Computed properties of Rb4K8SbAsBi2 (Imm2)

Rb4K8SbAsBi2 was derived from Rb2K4SbBi (P-6m2) by replacing 50% of the Sb by As in an ordered pattern.

HSE06: hybrid DFT (VASP), gave the structure
r2SCAN: meta-GGA DFT (VASP), relaxed for itself

Computing times, on virtual CPUs of a shared AMD EPYC server
Method | k-points | One run
HSE06 (VASP) | 2×2×2 | 8.8 min on 16 CPUs
r2SCAN (VASP) | 4×4×4 | 4.3 min on 8 CPUs
SCAN+rVV10 (VASP) | 4×4×4 | 7.4 min on 6 CPUs
r2SCANh (VASP) | 2×2×2 | 5.3 min on 16 CPUs
One run is the wall time to compute the 16-atom cell from scratch, at fixed geometry with those k-points, plus any analysis of its bands, orbitals and charges, which differs between methods. Semilocal runs correct the energies, forces and stresses of HSE06 (VASP) for a coarse k-mesh, and a single run's time leaves them out.

Spin-orbit coupling is left out of the properties listed below, though the crystal holds Bi and Sb. The HSE06 k-mesh is coarse, which can put its gap about 0.1 eV off.

Property | Method and value
Band gap (eV) | HSE06 gives 0.42, r2SCAN gives 0.35
Formation energy (eV/atom) | HSE06 gives −0.385, r2SCAN gives −0.472
Volume per atom (Å³) | HSE06 gives 45.64, r2SCAN gives 45.31

In HSE06 the gap is nearly direct in this ordered cell; the valence edge is mainly Bi p. Local-orbital vdW-DF2 in the program SIESTA disagrees on the band gap, giving 0.00 eV. PBEsol in the program VASP disagrees on the band gap, giving 0.00 eV.

At 0 K, the machine-learned potential MACE-MPA-0+D3(BJ) finds a vibration that is very soft or unstable.

The crystal is orthorhombic (Imm2). Its primitive cell in extended XYZ format, in Å:
16
Lattice="-6.2731 0 0 0 10.8638 0 -3.1365 -5.4319 -10.7145" pbc="T T T"
K -3.137 -1.783 -7.148
K -6.273 3.598 -7.13
K -3.137 -1.783 -3.567
K -6.273 3.598 -3.584
K -6.273 -3.638 -8.726
K -3.137 1.826 -8.927
K -6.273 7.226 -1.989
K -3.137 1.826 -1.788
Rb -6.273 -0.001 -0.01
Rb -6.273 -0.001 -10.704
Rb -3.137 5.541 -5.357
Rb -6.273 -0.111 -5.357
As -6.273 7.239 -5.357
Sb -3.137 1.82 -5.357
Bi -3.137 -1.813 -10.703
Bi -3.137 9.051 -0.011